Crystal record: MoCo3Si3Ge (P1)

MoCo3Si3Ge was modelled from MoCo3Si4 (R3; itself made from CoSi by substitution) by replacing 25% of the Si by Ge in an ordered pattern.

The geometry is from r2SCAN (VASP, 500 eV cutoff). Values from PBEsol (VASP) and the machine-learned potential PET-OMat-S follow a separate relaxation.

Computing times, on virtual CPUs of a shared Intel Xeon server
Method | k-points | One run
r2SCAN (VASP) | 9×9×9 | not given
r2SCAN (GPAW) | 9×9×9 | 11 min on 8 CPUs
PBEsol (VASP) | 9×9×9 | not given
rMS-RPBEl (VASP) | 9×9×9 | not given
PET-OMat-S | n/a | under 1 s on 1 CPU
One run is the wall time to compute the 8-atom cell from scratch, at fixed geometry with those k-points, plus any analysis of its bands, orbitals and charges, which differs between methods.

The properties listed below are for a state with no moment on Co. The density of states is a broadened average over interpolated bands, and can be 20% or more from the value at the Fermi level itself.

Property | r2SCAN | PBEsol | PET-OMat-S
Formation energy (eV/atom) | −0.207 | −0.418 | −0.332
Volume per atom (Å³) | 12.13 | 12.05 | 12.48
Bulk modulus (GPa) | n/a | n/a | 176
Density of states within 0.4 eV of E_F (states/eV per atom) | 0.72 | 0.79 | n/a

It has no band gap in r2SCAN, and the states at the Fermi level are mainly Co d.

At 0 K, PET-OMat-S finds no imaginary vibration in a supercell of 64 atoms. Its r2SCAN energy of mixing from MoCo3Si4 and MoCo3Ge4 in the R3 structure is +27 meV/atom.

The crystal is triclinic (P1). Its primitive cell in POSCAR format:
MoCo3Si3Ge
1.0
0.0141 -2.6944 3.737
-3.2232 -2.6566 -1.8536
3.253 -2.692 -1.8545
Ge Si Co Mo
1 3 3 1
Direct
0.1652 0.3522 0.6487
0.3547 0.6499 0.1718
0.6513 0.1623 0.3427
0.8264 0.834 0.8372
0.8492 0.6392 0.3681
0.6378 0.371 0.8627
0.3787 0.86 0.6356
0.1367 0.1314 0.1332